Relaxed structures: YScO3

In YScO3, one O atom in 18 (site 1 of 2) was replaced by N, F or Cl. All runs used one cell of 30 atoms, in which the atoms and the lattice relaxed.

N substituting for O (site 1 of 2) in YScO3 (R32), 1 in 18, spin-polarized, relaxed in r2SCAN (VASP):
{"group": "C2", "cell": {"a": 9.673, "b": 5.606, "c": 14.651, "beta": 90.72}, "sites": [["N", "2b", 0, 0.3188, 0.5], ["O", "2a", 0, 0.7204, 0], ["O", "4c", 0.0071, 0.3441, 0.8347], ["O", "4c", 0.0322, 0.6399, 0.331], ["O", "4c", 0.1399, 0.1397, 0], ["O", "4c", 0.1565, 0.8417, 0.5003], ["O", "4c", 0.1639, 0.8127, 0.8343], ["O", "4c", 0.1715, 0.2189, 0.3308], ["O", "4c", 0.1802, 0.8423, 0.1656], ["O", "4c", 0.1866, 0.1424, 0.667], ["Sc", "4c", 0.0019, 0.9996, 0.1048], ["Sc", "4c", 0.1705, 0.4984, 0.2266], ["Sc", "4c", 0.1739, 0.5051, 0.4361], ["Y", "4c", 0.0079, 0.9967, 0.3903], ["Y", "4c", 0.1623, 0.4997, 0.7258], ["Y", "4c", 0.1654, 0.4993, 0.9432]]}

N substituting for O (site 1 of 2) in YScO3 (R32), 1 in 18, spin-polarized, relaxed in PBEsol (VASP):
{"group": "C2", "cell": {"a": 9.624, "b": 5.574, "c": 14.518, "beta": 90.68}, "sites": [["N", "2b", 0, 0.317, 0.5], ["O", "2a", 0, 0.721, 0], ["O", "4c", 0.0078, 0.3446, 0.8347], ["O", "4c", 0.0322, 0.6394, 0.3313], ["O", "4c", 0.1396, 0.1395, 0.0001], ["O", "4c", 0.1558, 0.8417, 0.5006], ["O", "4c", 0.164, 0.8118, 0.8342], ["O", "4c", 0.1712, 0.2197, 0.3307], ["O", "4c", 0.1805, 0.8429, 0.1657], ["O", "4c", 0.1873, 0.1419, 0.6671], ["Sc", "4c", 0.0018, 0.9997, 0.1052], ["Sc", "4c", 0.1704, 0.4983, 0.2264], ["Sc", "4c", 0.1734, 0.5048, 0.4369], ["Y", "4c", 0.0075, 0.9977, 0.3902], ["Y", "4c", 0.1625, 0.4998, 0.7253], ["Y", "4c", 0.1655, 0.4994, 0.9435]]}

F substituting for O (site 1 of 2) in YScO3 (R32), 1 in 18, spin-polarized, relaxed in r2SCAN (VASP):
{"group": "C2", "cell": {"a": 9.727, "b": 5.604, "c": 14.609, "beta": 90.3}, "sites": [["F", "2b", 0, 0.319, 0.5], ["O", "2a", 0, 0.7182, 0], ["O", "4c", 0.0094, 0.3417, 0.8342], ["O", "4c", 0.0289, 0.6353, 0.3325], ["O", "4c", 0.1402, 0.1384, 0], ["O", "4c", 0.1513, 0.8518, 0.5006], ["O", "4c", 0.1646, 0.8119, 0.8338], ["O", "4c", 0.1704, 0.2182, 0.3347], ["O", "4c", 0.178, 0.8439, 0.1667], ["O", "4c", 0.1869, 0.1456, 0.6648], ["Sc", "4c", 0.001, 0.9985, 0.1047], ["Sc", "4c", 0.1676, 0.4971, 0.2272], ["Sc", "4c", 0.1797, 0.5112, 0.432], ["Y", "4c", 0.0064, 0.9885, 0.3874], ["Y", "4c", 0.1648, 0.5009, 0.7269], ["Y", "4c", 0.1662, 0.4984, 0.9438]]}

F substituting for O (site 1 of 2) in YScO3 (R32), 1 in 18, spin-polarized, relaxed in PBEsol (VASP):
{"group": "C2", "cell": {"a": 9.671, "b": 5.569, "c": 14.506, "beta": 90.24}, "sites": [["F", "2b", 0, 0.3183, 0.5], ["O", "2a", 0, 0.7184, 0], ["O", "4c", 0.0099, 0.3425, 0.8341], ["O", "4c", 0.0292, 0.6344, 0.3326], ["O", "4c", 0.1399, 0.138, 0.0001], ["O", "4c", 0.1513, 0.8523, 0.5004], ["O", "4c", 0.1651, 0.8109, 0.8337], ["O", "4c", 0.1702, 0.2198, 0.3348], ["O", "4c", 0.1782, 0.8438, 0.1669], ["O", "4c", 0.1876, 0.1446, 0.6651], ["Sc", "4c", 0.0009, 0.9984, 0.1049], ["Sc", "4c", 0.1672, 0.4969, 0.2266], ["Sc", "4c", 0.1802, 0.5121, 0.4321], ["Y", "4c", 0.0062, 0.9885, 0.3872], ["Y", "4c", 0.165, 0.5012, 0.7266], ["Y", "4c", 0.1663, 0.4983, 0.9438]]}

Cl substituting for O (site 1 of 2) in YScO3 (R32), 1 in 18, relaxed in r2SCAN (VASP):
{"group": "C2", "cell": {"a": 9.792, "b": 5.627, "c": 14.887, "beta": 92.88}, "sites": [["Cl", "2b", 0, 0.3502, 0.5], ["O", "2a", 0, 0.7155, 0], ["O", "4c", 0.001, 0.3393, 0.1624], ["O", "4c", 0.0502, 0.6409, 0.3228], ["O", "4c", 0.1396, 0.1353, 0.0001], ["O", "4c", 0.1546, 0.8084, 0.8382], ["O", "4c", 0.1578, 0.8455, 0.494], ["O", "4c", 0.166, 0.1392, 0.6737], ["O", "4c", 0.1899, 0.8417, 0.1623], ["O", "4c", 0.1907, 0.2188, 0.3271], ["Sc", "4c", 0.0078, 0.9956, 0.1027], ["Sc", "4c", 0.1822, 0.494, 0.2214], ["Sc", "4c", 0.2053, 0.5228, 0.423], ["Y", "4c", 0.0316, 0.9907, 0.3797], ["Y", "4c", 0.148, 0.4991, 0.7323], ["Y", "4c", 0.1628, 0.4958, 0.9455]]}

Cl substituting for O (site 1 of 2) in YScO3 (R32), 1 in 18, relaxed in PBEsol (VASP):
{"group": "C2", "cell": {"a": 9.732, "b": 5.591, "c": 14.782, "beta": 92.88}, "sites": [["Cl", "2b", 0, 0.349, 0.5], ["O", "2a", 0, 0.7163, 0], ["O", "4c", 0.0007, 0.34, 0.1625], ["O", "4c", 0.0506, 0.64, 0.3227], ["O", "4c", 0.1393, 0.1354, 0.0001], ["O", "4c", 0.1546, 0.8079, 0.8382], ["O", "4c", 0.1573, 0.844, 0.4941], ["O", "4c", 0.166, 0.1385, 0.6738], ["O", "4c", 0.1903, 0.8425, 0.1625], ["O", "4c", 0.1907, 0.2196, 0.3274], ["Sc", "4c", 0.0078, 0.9959, 0.1029], ["Sc", "4c", 0.1819, 0.4943, 0.2212], ["Sc", "4c", 0.2061, 0.5231, 0.423], ["Y", "4c", 0.0321, 0.9905, 0.3794], ["Y", "4c", 0.1482, 0.4995, 0.732], ["Y", "4c", 0.1627, 0.4961, 0.9455]]}
